Relaxed structures: PtPd6Cu

In PtPd6Cu, one Cu atom in 4 was replaced by Zn or Ag. All runs used one cell of 32 atoms, in which the atoms and the lattice relaxed.

Zn substituting for Cu in PtPd6Cu (P4/mmm), 1 in 4, relaxed in r2SCAN:
{"group": "I4/mmm", "cell": {"a": 7.749, "c": 15.569}, "sites": [["Cu", "2a", 0, 0, 0], ["Cu", "4c", 0, 0.5, 0], ["Pd", "8f", 0.25, 0.25, 0.25], ["Pd", "8h", 0.2497, 0.2497, 0], ["Pd", "16n", 0, 0.2501, 0.1217], ["Pd", "16n", 0, 0.2502, 0.3782], ["Pt", "4d", 0, 0.5, 0.25], ["Pt", "4e", 0, 0, 0.2497], ["Zn", "2b", 0, 0, 0.5]]}

Zn substituting for Cu in PtPd6Cu (P4/mmm), 1 in 4, relaxed in PBEsol:
{"group": "I4/mmm", "cell": {"a": 7.7, "c": 15.423}, "sites": [["Cu", "2a", 0, 0, 0], ["Cu", "4c", 0, 0.5, 0], ["Pd", "8f", 0.25, 0.25, 0.25], ["Pd", "8h", 0.2496, 0.2496, 0], ["Pd", "16n", 0, 0.25, 0.122], ["Pd", "16n", 0, 0.2503, 0.3779], ["Pt", "4d", 0, 0.5, 0.25], ["Pt", "4e", 0, 0, 0.2498], ["Zn", "2b", 0, 0, 0.5]]}

Ag substituting for Cu in PtPd6Cu (P4/mmm), 1 in 4, relaxed in r2SCAN:
{"group": "I4/mmm", "cell": {"a": 7.776, "c": 15.587}, "sites": [["Ag", "2b", 0, 0, 0.5], ["Cu", "2a", 0, 0, 0], ["Cu", "4c", 0, 0.5, 0], ["Pd", "8f", 0.25, 0.25, 0.25], ["Pd", "8h", 0.2458, 0.2458, 0], ["Pd", "16n", 0, 0.2485, 0.1226], ["Pd", "16n", 0, 0.2548, 0.3768], ["Pt", "4d", 0, 0.5, 0.25], ["Pt", "4e", 0, 0, 0.2516]]}

Ag substituting for Cu in PtPd6Cu (P4/mmm), 1 in 4, relaxed in PBEsol:
{"group": "I4/mmm", "cell": {"a": 7.722, "c": 15.441}, "sites": [["Ag", "2b", 0, 0, 0.5], ["Cu", "2a", 0, 0, 0], ["Cu", "4c", 0, 0.5, 0], ["Pd", "8f", 0.25, 0.25, 0.25], ["Pd", "8h", 0.2461, 0.2461, 0], ["Pd", "16n", 0, 0.2486, 0.1228], ["Pd", "16n", 0, 0.2543, 0.3766], ["Pt", "4d", 0, 0.5, 0.25], ["Pt", "4e", 0, 0, 0.2513]]}
